Computed properties of Pt3Ni2Ag (P4/mmm)

This crystal was modelled from Pt3Ni2Au (P4/mmm) by replacing Au by Ag.

Our DFT code relaxed the cell in PBEsol, with our DFT code's soft PAW datasets, plane waves to 420 eV, Gaussian smearing of 0.1 eV. That geometry also served for PBEsol+SOC (VASP). A copy was also relaxed with the machine-learned potential PET-OMat-S and r2SCAN (our DFT code).

Computing times, on virtual CPUs of a shared AMD EPYC server
Method | k-points | One run
PBEsol (our DFT code) | 13×13×3 | 50 s on 1 CPU
PBEsol+SOC (VASP) | 13×13×3 | not given
r2SCAN (our DFT code) | 13×13×3 | 53 s on 1 CPU
MS0 (VASP) | 13×13×3 | not given
PET-OMat-S | n/a | under 1 s on 1 CPU
PBEsol+DMFT (w2dynamics) | 18×18×4 | not given
One run is the wall time to compute the 6-atom cell from scratch, at fixed geometry with those k-points, plus any analysis of its bands, orbitals and charges, which differs between methods. DMFT's k-points and times are for primitive cells, which can have fewer atoms, and one run covers its bands and all the iterations of its loop.

The density of states is a broadened average over interpolated bands, and can be 20% or more from the value at the Fermi level itself. The spins were started parallel, and another order may lie lower.

The crystal is tetragonal (P4/mmm). Its primitive cell in POSCAR format:
Pt3Ni2Ag
1.0
2.7197 0 0
0 2.7197 0
0 0 11.1947
Ni Pt Ag
2 3 1
Direct
0 0 0.1566
0 0 0.8434
0.5 0.5 0
0.5 0.5 0.3101
0.5 0.5 0.6899
0 0 0.5

Formation energy (eV/atom): PBEsol gives −0.039, PET-OMat-S gives −0.054
Spin moment per atom (μB): PBEsol gives 0.37, PBEsol+SOC gives 0.31, r2SCAN gives 0.48
Volume per atom (Å³): PBEsol gives 13.80, PET-OMat-S gives 14.39
Bulk modulus (GPa): PBEsol gives 225, PET-OMat-S gives 184
Density of states at E_F (states/eV per atom): PBEsol gives 1.23, PBEsol+SOC gives 1.30, r2SCAN gives 0.81
Shear modulus (GPa): PBEsol gives 80, PET-OMat-S gives 63
Debye temperature from elasticity (K): PBEsol gives 310, PET-OMat-S gives 276
Highest phonon at Γ (cm⁻¹): PBEsol gives 249, PET-OMat-S gives 234

It has no band gap in PBEsol, and the states at the Fermi level are mainly Ni d and Pt d. Dynamical mean-field theory (PBEsol+DMFT in w2dynamics; U = 8.5 eV and J = 0.93 eV on Ni d) describes the paramagnet at 600 K. Such results depend on U and J. The paramagnet is a Fermi liquid. It has a mass enhancement of 1.5 and no large unscreened d moment.

At 0 K, PBEsol finds no imaginary vibration at the zone centre.